Crystal record: Cs2CuIrI6 (Fm-3m)

Cs2CuIrI6 was derived from Cs2AgIrCl6 (Fm-3m) by replacing Ag by Cu, then replacing Cl by I.

How was it computed?
We optimised the atoms and lattice with plane-wave r2SCAN in VASP, keeping the symmetry. We then ran the hybrid HSE06 (VASP) on the result. For comparison we relaxed it with PBEsol (VASP) and the machine-learned potential MACE-MPA-0.

Computing times, on virtual CPUs of a shared Intel Xeon server
Method | k-points | One run
r2SCAN (VASP) | 6×6×6 | not given
r2SCAN (GPAW) | 6×6×6 | 6.6 min on 8 CPUs
PBEsol (VASP) | 6×6×6 | not given
revTPSS (VASP) | 6×6×6 | not given
TASK (GPAW) | 6×6×6 | 6.5 min on 2 CPUs
HSE03 (VASP) | 3×3×3 | not given
HSE06 (VASP) | 3×3×3 | not given
MACE-MPA-0 | n/a | under 1 s on 1 CPU
One run is the wall time to compute the 10-atom cell from scratch, at fixed geometry with those k-points, plus any analysis of its bands, orbitals and charges, which differs between methods.

A machine-learned potential finds that this structure, once disturbed, distorts and gains at least 80 meV per atom. Spin-orbit coupling is left out of the properties listed below, though the crystal holds I and Ir. The formation energy's elemental references include the I2 molecule.

What does the calculation predict?
Band gap (eV): r2SCAN gives 0.05, HSE06 gives 0.75, PBEsol gives 0.00
Formation energy (eV/atom): r2SCAN gives −0.872, PBEsol gives −0.782, MACE-MPA-0 gives −0.743
Volume per atom (Å³): r2SCAN gives 35.81, PBEsol gives 33.75, MACE-MPA-0 gives 36.99

The r2SCAN gap is so narrow that the bands may be crossed or inverted.

What is known of its stability?
At 0 K, MACE-MPA-0 finds it unstable against strain.

Where are the atoms?
The crystal is cubic (Fm-3m). Its primitive cell in extended XYZ format, in Å:
10
Lattice="0 5.6364 5.6364 5.6364 0 5.6364 5.6364 5.6364 0" pbc="T T T"
I 2.901 5.636 5.636
I 8.372 5.636 5.636
I 5.636 2.901 5.636
I 5.636 8.372 5.636
I 5.636 5.636 2.901
I 5.636 5.636 8.372
Cu 0 0 0
Cs 2.818 2.818 2.818
Cs 8.455 8.455 8.455
Ir 5.636 5.636 5.636

Cu has 6 I at 2.90 Å; Ir has 6 I at 2.74 Å.